Relaxed structures: PtCu

Films of PtCu with (110) faces were cut to different thicknesses. Each has the bulk's composition, and bare surfaces. Indices refer to the conventional cell of the ordered crystal (Pmc21). On the cubic axes of the simpler crystal in which Cu and Pt aren't told apart, (110) is of the type {311}. The in-plane lattice was held at the bulk's, and all atoms relaxed.

The (110) surface of PtCu (Pmc21), 4.5 Å film, relaxed in r2SCAN:
16
Lattice="5.3389 0 0 0 8.8815 0 0 0 16.4321" pbc="T T F"
Pt 0.628 1.601 7.082
Pt 3.303 1.601 7.084
Pt 1.966 3.933 7.069
Cu 4.635 3.888 7.074
Cu 0.622 6.083 7.109
Cu 3.31 6.083 7.109
Pt 1.966 8.194 7.212
Cu 4.635 8.227 7.198
Cu 1.966 5.502 9.234
Pt 4.635 5.535 9.22
Pt 0.634 3.246 9.348
Pt 3.298 3.246 9.35
Cu 0.64 7.646 9.324
Cu 3.291 7.646 9.324
Pt 4.635 0.915 9.363
Cu 1.966 0.96 9.359

The (110) surface of PtCu (Pmc21), 4.5 Å film, relaxed in PBEsol:
16
Lattice="5.3131 0 0 0 8.8299 0 0 0 16.4321" pbc="T T F"
Pt 0.625 1.593 7.092
Pt 3.288 1.593 7.093
Pt 1.956 3.904 7.073
Cu 4.613 3.866 7.074
Cu 0.62 6.047 7.104
Cu 3.292 6.047 7.104
Pt 1.956 8.152 7.222
Cu 4.613 8.178 7.208
Cu 1.956 5.471 9.224
Pt 4.613 5.497 9.21
Pt 0.631 3.226 9.339
Pt 3.281 3.226 9.34
Cu 0.636 7.602 9.328
Cu 3.277 7.602 9.328
Pt 4.613 0.915 9.359
Cu 1.956 0.953 9.358

The (110) surface of PtCu (Pmc21), 7.9 Å film, relaxed in r2SCAN:
28
Lattice="5.3389 0 0 0 8.8815 0 0 0 19.8389" pbc="T T F"
Pt 2.641 1.629 6.579
Pt 5.311 1.643 6.581
Cu 1.304 6.096 6.68
Cu 3.903 6.113 6.703
Pt 1.348 3.689 7.547
Cu 3.99 3.709 7.55
Cu 5.294 8.075 7.587
Pt 2.586 8.048 7.657
Cu 1.306 1.147 8.829
Pt 4.028 1.144 8.817
Cu 2.642 5.666 8.783
Pt 5.271 5.729 8.754
Pt 0.007 3.219 9.928
Pt 2.677 3.243 9.911
Cu 3.916 7.645 9.93
Cu 1.246 7.699 9.909
Pt 1.359 5.319 11.022
Cu 3.975 5.316 11.01
Pt 2.601 0.734 11.085
Cu 5.311 0.797 11.056
Pt 5.256 7.297 12.182
Cu 1.32 2.754 12.289
Pt 4.017 2.774 12.291
Cu 2.624 7.269 12.252
Cu 1.233 0.35 13.136
Cu 3.974 0.367 13.159
Pt 2.642 4.82 13.258
Pt 5.31 4.834 13.26

The (110) surface of PtCu (Pmc21), 7.9 Å film, relaxed in PBEsol:
28
Lattice="5.3131 0 0 0 8.8299 0 0 0 19.8389" pbc="T T F"
Pt 2.64 1.616 6.595
Pt 5.297 1.627 6.599
Cu 1.291 6.06 6.686
Cu 3.878 6.067 6.713
Pt 1.342 3.666 7.558
Cu 3.976 3.676 7.568
Cu 5.262 8.025 7.601
Pt 2.571 8.001 7.667
Cu 1.299 1.145 8.834
Pt 4.005 1.136 8.823
Cu 2.627 5.633 8.789
Pt 5.246 5.69 8.758
Pt 0.009 3.203 9.928
Pt 2.666 3.223 9.911
Cu 3.893 7.599 9.932
Cu 1.236 7.656 9.907
Pt 1.348 5.289 11.016
Cu 3.956 5.28 11.005
Pt 2.589 0.735 11.081
Cu 5.284 0.793 11.05
Cu 2.606 7.23 12.238
Pt 5.227 7.254 12.172
Cu 1.319 2.749 12.271
Pt 3.999 2.76 12.28
Cu 1.221 0.358 13.126
Cu 3.948 0.365 13.153
Pt 2.64 4.799 13.24
Pt 5.297 4.809 13.243

The (110) surface of PtCu (Pmc21), 11.4 Å film, relaxed in r2SCAN:
40
Lattice="5.3389 0 0 0 8.8815 0 0 0 23.2456" pbc="T T F"
Pt 2.642 1.624 6.6
Pt 5.308 1.633 6.605
Cu 1.284 6.101 6.675
Cu 3.899 6.1 6.708
Pt 1.341 3.706 7.495
Cu 3.99 3.707 7.545
Pt 2.574 8.036 7.638
Cu 5.284 8.065 7.586
Cu 1.307 1.138 8.844
Pt 4.02 1.117 8.839
Cu 2.634 5.658 8.786
Pt 5.267 5.722 8.77
Pt 0.009 3.214 9.9
Pt 2.674 3.251 9.876
Cu 3.913 7.634 9.915
Cu 1.263 7.679 9.894
Cu 3.985 5.311 11.037
Pt 2.611 0.71 11.119
Cu 5.332 0.794 11.066
Pt 1.353 5.29 11.052
Pt 5.281 7.369 12.127
Cu 1.316 2.767 12.209
Pt 4.022 2.789 12.193
Cu 2.663 7.285 12.18
Cu 1.244 0.445 13.33
Pt 2.678 4.865 13.345
Cu 3.932 0.4 13.352
Pt 0.005 4.827 13.37
Cu 3.976 6.941 14.401
Pt 1.35 6.962 14.407
Pt 2.598 2.356 14.476
Cu 5.303 2.421 14.46
Pt 5.243 0.043 15.607
Cu 2.614 0.014 15.66
Cu 1.32 4.372 15.701
Pt 4.011 4.373 15.751
Cu 1.229 1.979 16.537
Cu 3.953 1.977 16.57
Pt 2.639 6.446 16.641
Pt 5.312 6.455 16.645

The (110) surface of PtCu (Pmc21), 11.4 Å film, relaxed in PBEsol:
40
Lattice="5.3131 0 0 0 8.8299 0 0 0 23.2456" pbc="T T F"
Pt 2.641 1.609 6.622
Pt 5.294 1.614 6.628
Cu 1.274 6.062 6.691
Cu 3.876 6.052 6.728
Pt 1.337 3.679 7.515
Cu 3.976 3.673 7.567
Cu 5.254 8.011 7.608
Pt 2.559 7.988 7.657
Pt 3.996 1.109 8.85
Cu 2.62 5.624 8.802
Pt 5.245 5.681 8.785
Cu 1.299 1.132 8.856
Pt 0.009 3.193 9.904
Pt 2.661 3.227 9.881
Cu 1.254 7.634 9.902
Cu 3.893 7.587 9.925
Cu 3.964 5.273 11.042
Pt 2.598 0.711 11.119
Cu 5.303 0.789 11.07
Pt 1.342 5.254 11.057
Pt 5.254 7.321 12.126
Cu 1.307 2.759 12.204
Pt 3.998 2.778 12.189
Cu 2.646 7.243 12.176
Cu 1.237 0.444 13.321
Cu 3.911 0.398 13.343
Pt 2.665 4.838 13.342
Pt 0.004 4.805 13.365
Cu 5.277 2.407 14.443
Pt 1.34 6.923 14.396
Cu 3.955 6.899 14.39
Pt 2.588 2.351 14.461
Cu 2.598 0.02 15.637
Pt 5.216 0.044 15.589
Cu 1.32 4.359 15.678
Pt 3.993 4.353 15.73
Cu 1.219 1.979 16.517
Cu 3.931 1.97 16.554
Pt 2.638 6.418 16.618
Pt 5.298 6.423 16.623
